HfZrN2F2 (P-4m2)

The starting structure is that of ZrO2 (P4_2/nmc), with half of the Zr replaced by Hf and O replaced by equal parts of N and F in one ordered arrangement.

PBEsol: plane-wave DFT (VASP), gave the structure
G0W0@PBE: many-body GW (VASP), at the PBEsol geometry
PET-MAD-S 1.6: machine-learned potential, relaxed for itself
GLLB-SC: DFT with a model potential (GPAW), at the PBEsol geometry

The G0W0@PBE k-mesh misses a band edge, which was reached by a step of 0.52 eV along the PBEsol bands. A static permittivity above about 25 can be sensitive to the pseudopotential for Hf. Programs then differ by 10 to 40%, and two that agree can share an error.

Property | Method and value
Band gap (eV) | PBEsol gives 3.39, G0W0@PBE gives 4.75, GLLB-SC gives 6.15
Formation energy (eV/atom) | PBEsol gives −2.447, PET-MAD-S 1.6 gives −2.612
Volume per atom (Å³) | PBEsol gives 11.23, PET-MAD-S 1.6 gives 11.42
Mean static permittivity | PBEsol gives 31.5
Bulk modulus (GPa) | PBEsol gives 223, PET-MAD-S 1.6 gives 223
Harmonic-mean electron mass (m_e) | PBEsol gives 1.183, GLLB-SC gives 2.105
Harmonic-mean hole mass (m_e) | PBEsol gives 1.47

In PBEsol the gap is indirect; the valence edge is mainly N p; the conduction edge is mainly Zr d and Hf d.

At 0 K, PBEsol finds no imaginary vibration at the zone centre.

Tetragonal, P-4m2 (No. 115), with a = 3.625 Å, c = 5.129 Å
N 2g (0, 1/2, 0.251)
F 2g (1/2, 0, 0.255)
Zr 1a (0, 0, 0)
Hf 1c (1/2, 1/2, 1/2)

Hf has 4 F at 2.21 and 4 N at 2.22 Å; Zr has 4 F at 2.24 and 4 N at 2.22 Å.

Computing times, on virtual CPUs of a shared server
Method | k-points | One run
PBEsol (VASP) | 7×7×5 | not given
GLLB-SC (GPAW) | 7×7×5 | 65 s on 2 CPUs
HSE06@PBE (GPAW) | 4×4×3 | 80 s on 2 CPUs
G0W0@PBE (VASP) | 3×3×2 | not given
PET-MAD-S 1.6 | n/a | under 1 s on 1 CPU
One run is the wall time to compute the 6-atom cell from scratch, at fixed geometry with those k-points, plus any analysis of its bands, orbitals and charges, which differs between methods.